Relaxed structures: VNiGa

One point defect at a time was put into VNiGa: Ga-on-Ni antisite; Ga vacancy; V-on-Ga antisite. The perfect cell has 36 atoms. Its lattice was held, and the atoms relaxed.

A neutral Ga-on-Ni antisite in VNiGa (P63/mmc), 36-atom cell, relaxed in r2SCAN:
{"group": "P-62m", "cell": {"a": 7.136, "c": 10.203}, "sites": [["Ga", "1a", 0, 0, 0], ["Ga", "2e", 0, 0, 0.263], ["Ga", "3f", 0, 0.3438, 0], ["Ga", "3g", 0, 0.3314, 0.5], ["Ga", "4h", "1/3", "2/3", 0.2511], ["Ni", "1b", 0, 0, 0.5], ["Ni", "2c", "1/3", "2/3", 0], ["Ni", "2d", "1/3", "2/3", 0.5], ["Ni", "6i", 0, 0.3324, 0.2462], ["V", "6i", 0, 0.6634, 0.3768], ["V", "6i", 0, 0.6686, 0.1293]]}

A neutral Ga-on-Ni antisite in VNiGa (P63/mmc), 36-atom cell, relaxed in PBEsol:
{"group": "P-62m", "cell": {"a": 7.118, "c": 10.125}, "sites": [["Ga", "1b", 0, 0, 0.5], ["Ga", "2e", 0, 0, 0.2378], ["Ga", "3f", 0, 0.3317, 0], ["Ga", "3g", 0, 0.3439, 0.5], ["Ga", "4h", "1/3", "2/3", 0.2489], ["Ni", "1a", 0, 0, 0], ["Ni", "2c", "1/3", "2/3", 0], ["Ni", "2d", "1/3", "2/3", 0.5], ["Ni", "6i", 0, 0.3326, 0.2529], ["V", "6i", 0, 0.6639, 0.1225], ["V", "6i", 0, 0.6682, 0.3711]]}

A neutral Ga-on-Ni antisite in VNiGa (P63/mmc), 36-atom cell, relaxed in r2SCAN+rVV10:
{"group": "P-62m", "cell": {"a": 7.116, "c": 10.169}, "sites": [["Ga", "1a", 0, 0, 0], ["Ga", "2e", 0, 0, 0.2628], ["Ga", "3f", 0, 0.3436, 0], ["Ga", "3g", 0, 0.3314, 0.5], ["Ga", "4h", "1/3", "2/3", 0.251], ["Ni", "1b", 0, 0, 0.5], ["Ni", "2c", "1/3", "2/3", 0], ["Ni", "2d", "1/3", "2/3", 0.5], ["Ni", "6i", 0, 0.3325, 0.2465], ["V", "6i", 0, 0.6634, 0.3768], ["V", "6i", 0, 0.6685, 0.1291]]}

A neutral Ga vacancy in VNiGa (P63/mmc), 36-atom cell, relaxed in r2SCAN:
{"group": "P-62m", "cell": {"a": 7.136, "c": 10.203}, "sites": [["Ga", "1b", 0, 0, 0.5], ["Ga", "2c", "1/3", "2/3", 0], ["Ga", "2d", "1/3", "2/3", 0.5], ["Ga", "6i", 0, 0.309, 0.2498], ["Ni", "2e", 0, 0, 0.1289], ["Ni", "3f", 0, 0.3086, 0], ["Ni", "3g", 0, 0.3238, 0.5], ["Ni", "4h", "1/3", "2/3", 0.2498], ["V", "6i", 0, 0.6505, 0.1244], ["V", "6i", 0, 0.653, 0.3733]]}

A neutral Ga vacancy in VNiGa (P63/mmc), 36-atom cell, relaxed in PBEsol:
{"group": "P-62m", "cell": {"a": 7.118, "c": 10.125}, "sites": [["Ga", "1a", 0, 0, 0], ["Ga", "2c", "1/3", "2/3", 0], ["Ga", "2d", "1/3", "2/3", 0.5], ["Ga", "6i", 0, 0.3079, 0.25], ["Ni", "2e", 0, 0, 0.3715], ["Ni", "3f", 0, 0.3243, 0], ["Ni", "3g", 0, 0.3088, 0.5], ["Ni", "4h", "1/3", "2/3", 0.2503], ["V", "6i", 0, 0.6499, 0.376], ["V", "6i", 0, 0.6526, 0.1267]]}

A neutral Ga vacancy in VNiGa (P63/mmc), 36-atom cell, relaxed in r2SCAN+rVV10:
{"group": "P-62m", "cell": {"a": 7.116, "c": 10.169}, "sites": [["Ga", "1b", 0, 0, 0.5], ["Ga", "2c", "1/3", "2/3", 0], ["Ga", "2d", "1/3", "2/3", 0.5], ["Ga", "6i", 0, 0.3089, 0.2499], ["Ni", "2e", 0, 0, 0.129], ["Ni", "3f", 0, 0.3086, 0], ["Ni", "3g", 0, 0.324, 0.5], ["Ni", "4h", "1/3", "2/3", 0.2498], ["V", "6i", 0, 0.6503, 0.1244], ["V", "6i", 0, 0.6532, 0.3733]]}

A neutral V-on-Ga antisite in VNiGa (P63/mmc), 36-atom cell, spin-polarized, relaxed in r2SCAN (doubtful):
{"group": "P31m", "cell": {"a": 7.136, "c": 10.203}, "sites": [["Ga", "1a", 0, 0, 0.9042], ["Ga", "2b", "1/3", "2/3", 0.3759], ["Ga", "2b", "1/3", "2/3", 0.8788], ["Ga", "3c", 0, 0.3235, 0.6087], ["Ga", "3c", 0, 0.3285, 0.1141], ["Ni", "1a", 0, 0, 0.1686], ["Ni", "1a", 0, 0, 0.6638], ["Ni", "2b", "1/3", "2/3", 0.128], ["Ni", "2b", "1/3", "2/3", 0.6322], ["Ni", "3c", 0, 0.3255, 0.3588], ["Ni", "3c", 0, 0.3274, 0.8593], ["V", "1a", 0, 0, 0.4278], ["V", "3c", 0, 0.6548, 0.4962], ["V", "3c", 0, 0.6599, 0.9989], ["V", "3c", 0, 0.6611, 0.7491], ["V", "3c", 0, 0.6626, 0.2488]]}

A neutral V-on-Ga antisite in VNiGa (P63/mmc), 36-atom cell, spin-polarized, relaxed in PBEsol:
{"group": "P31m", "cell": {"a": 7.118, "c": 10.125}, "sites": [["Ga", "1a", 0, 0, 0.0994], ["Ga", "2b", "1/3", "2/3", 0.1217], ["Ga", "2b", "1/3", "2/3", 0.627], ["Ga", "3c", 0, 0.3261, 0.3897], ["Ga", "3c", 0, 0.3311, 0.88], ["Ni", "1a", 0, 0, 0.3359], ["Ni", "1a", 0, 0, 0.856], ["Ni", "2b", "1/3", "2/3", 0.3686], ["Ni", "2b", "1/3", "2/3", 0.8764], ["Ni", "3c", 0, 0.3285, 0.1413], ["Ni", "3c", 0, 0.3321, 0.6337], ["V", "1a", 0, 0, 0.5768], ["V", "3c", 0, 0.6602, 0.0014], ["V", "3c", 0, 0.6603, 0.5088], ["V", "3c", 0, 0.6629, 0.2485], ["V", "3c", 0, 0.67, 0.7461]]}

A neutral V-on-Ga antisite in VNiGa (P63/mmc), 36-atom cell, spin-polarized, relaxed in r2SCAN+rVV10 (doubtful):
{"group": "P31m", "cell": {"a": 7.116, "c": 10.169}, "sites": [["Ga", "1a", 0, 0, 0.9079], ["Ga", "2b", "1/3", "2/3", 0.3764], ["Ga", "2b", "1/3", "2/3", 0.8787], ["Ga", "3c", 0, 0.3227, 0.6077], ["Ga", "3c", 0, 0.3273, 0.1132], ["Ni", "1a", 0, 0, 0.1711], ["Ni", "1a", 0, 0, 0.6687], ["Ni", "2b", "1/3", "2/3", 0.1288], ["Ni", "2b", "1/3", "2/3", 0.6319], ["Ni", "3c", 0, 0.3251, 0.3578], ["Ni", "3c", 0, 0.3261, 0.8578], ["V", "1a", 0, 0, 0.4296], ["V", "3c", 0, 0.6544, 0.4959], ["V", "3c", 0, 0.6583, 0.9986], ["V", "3c", 0, 0.6601, 0.7486], ["V", "3c", 0, 0.6617, 0.2491]]}
